Relaxed structures: YAgHfS4

One point defect at a time was put into YAgHfS4: Y vacancy; Ag-on-Y antisite; S-on-Hf antisite. The perfect cell has 28 atoms. Its lattice was held, and the atoms relaxed.

A neutral Y vacancy in YAgHfS4 (Imma), 28-atom cell, spin-polarized, relaxed in r2SCAN:
{"group": "P2/m", "cell": {"a": 7.888, "b": 7.558, "c": 11.006, "beta": 90.0}, "sites": [["Ag", "2m", 0.2609, 0, 0.633], ["Ag", "2n", 0.2452, 0.5, 0.8858], ["Hf", "4o", 0.2535, 0.2465, 0.2475], ["S", "2m", 0.0255, 0, 0.2505], ["S", "2m", 0.4675, 0, 0.2464], ["S", "2n", 0.0268, 0.5, 0.2518], ["S", "2n", 0.4747, 0.5, 0.2508], ["S", "4o", 0.2506, 0.2554, 0.4824], ["S", "4o", 0.251, 0.243, 0.0221], ["Y", "1a", 0, 0, 0], ["Y", "1f", 0, 0.5, 0.5], ["Y", "1h", 0.5, 0.5, 0.5]]}

A neutral Y vacancy in YAgHfS4 (Imma), 28-atom cell, spin-polarized, relaxed in PBEsol:
{"group": "P2/m", "cell": {"a": 7.779, "b": 7.468, "c": 10.867, "beta": 90.0}, "sites": [["Ag", "2m", 0.2601, 0, 0.6334], ["Ag", "2n", 0.2461, 0.5, 0.8837], ["Hf", "4o", 0.2533, 0.2467, 0.2473], ["S", "2m", 0.0228, 0, 0.2516], ["S", "2m", 0.4703, 0, 0.2466], ["S", "2n", 0.024, 0.5, 0.2505], ["S", "2n", 0.4774, 0.5, 0.2496], ["S", "4o", 0.2506, 0.2534, 0.4837], ["S", "4o", 0.2525, 0.2437, 0.0211], ["Y", "1a", 0, 0, 0], ["Y", "1f", 0, 0.5, 0.5], ["Y", "1h", 0.5, 0.5, 0.5]]}

A neutral Ag-on-Y antisite in YAgHfS4 (Imma), 28-atom cell, relaxed in r2SCAN:
{"group": "P2/m", "cell": {"a": 7.888, "b": 7.558, "c": 11.006, "beta": 90.0}, "sites": [["Ag", "1d", 0.5, 0, 0], ["Ag", "2m", 0.2437, 0, 0.6299], ["Ag", "2n", 0.2497, 0.5, 0.8817], ["Hf", "4o", 0.26, 0.2451, 0.2534], ["S", "2m", 0.031, 0, 0.2476], ["S", "2m", 0.4717, 0, 0.2628], ["S", "2n", 0.0343, 0.5, 0.2435], ["S", "2n", 0.477, 0.5, 0.2524], ["S", "4o", 0.2481, 0.2578, 0.4821], ["S", "4o", 0.2699, 0.2296, 0.0173], ["Y", "1a", 0, 0, 0], ["Y", "1f", 0, 0.5, 0.5], ["Y", "1h", 0.5, 0.5, 0.5]]}

A neutral Ag-on-Y antisite in YAgHfS4 (Imma), 28-atom cell, relaxed in PBEsol:
{"group": "P2/m", "cell": {"a": 7.779, "b": 7.468, "c": 10.867, "beta": 90.0}, "sites": [["Ag", "1d", 0.5, 0, 0], ["Ag", "2m", 0.2445, 0, 0.6297], ["Ag", "2n", 0.2494, 0.5, 0.8808], ["Hf", "4o", 0.2595, 0.2458, 0.2524], ["S", "2m", 0.0285, 0, 0.2489], ["S", "2m", 0.4749, 0, 0.2615], ["S", "2n", 0.0312, 0.5, 0.2429], ["S", "2n", 0.4798, 0.5, 0.2512], ["S", "4o", 0.2484, 0.2555, 0.4831], ["S", "4o", 0.2694, 0.2322, 0.016], ["Y", "1a", 0, 0, 0], ["Y", "1f", 0, 0.5, 0.5], ["Y", "1h", 0.5, 0.5, 0.5]]}

A neutral S-on-Hf antisite in YAgHfS4 (Imma), 28-atom cell, relaxed in r2SCAN:
{"group": "P2/m", "cell": {"a": 7.558, "b": 7.888, "c": 11.006, "beta": 90.0}, "sites": [["Ag", "2m", 0.2532, 0, 0.6249], ["Ag", "2n", 0.2527, 0.5, 0.8817], ["Hf", "1a", 0, 0, 0], ["Hf", "1f", 0, 0.5, 0.5], ["Hf", "1h", 0.5, 0.5, 0.5], ["S", "1d", 0.5, 0, 0], ["S", "2m", 0.0083, 0, 0.2303], ["S", "2m", 0.4959, 0, 0.2225], ["S", "2n", 0.0058, 0.5, 0.2684], ["S", "2n", 0.4946, 0.5, 0.2706], ["S", "4o", 0.25, 0.2767, 0.4987], ["S", "4o", 0.2579, 0.2155, 0.9991], ["Y", "4o", 0.2522, 0.2494, 0.2488]]}

A neutral S-on-Hf antisite in YAgHfS4 (Imma), 28-atom cell, relaxed in PBEsol:
{"group": "P2/m", "cell": {"a": 7.468, "b": 7.779, "c": 10.867, "beta": 90.0}, "sites": [["Ag", "2m", 0.2551, 0, 0.6255], ["Ag", "2n", 0.2548, 0.5, 0.8829], ["Hf", "1a", 0, 0, 0], ["Hf", "1f", 0, 0.5, 0.5], ["Hf", "1h", 0.5, 0.5, 0.5], ["S", "1d", 0.5, 0, 0], ["S", "2m", 0.0053, 0, 0.2317], ["S", "2m", 0.4965, 0, 0.2219], ["S", "2n", 0.0022, 0.5, 0.2669], ["S", "2n", 0.4958, 0.5, 0.2694], ["S", "4o", 0.25, 0.2739, 0.5], ["S", "4o", 0.2597, 0.2161, 0.9984], ["Y", "4o", 0.2509, 0.2497, 0.2492]]}
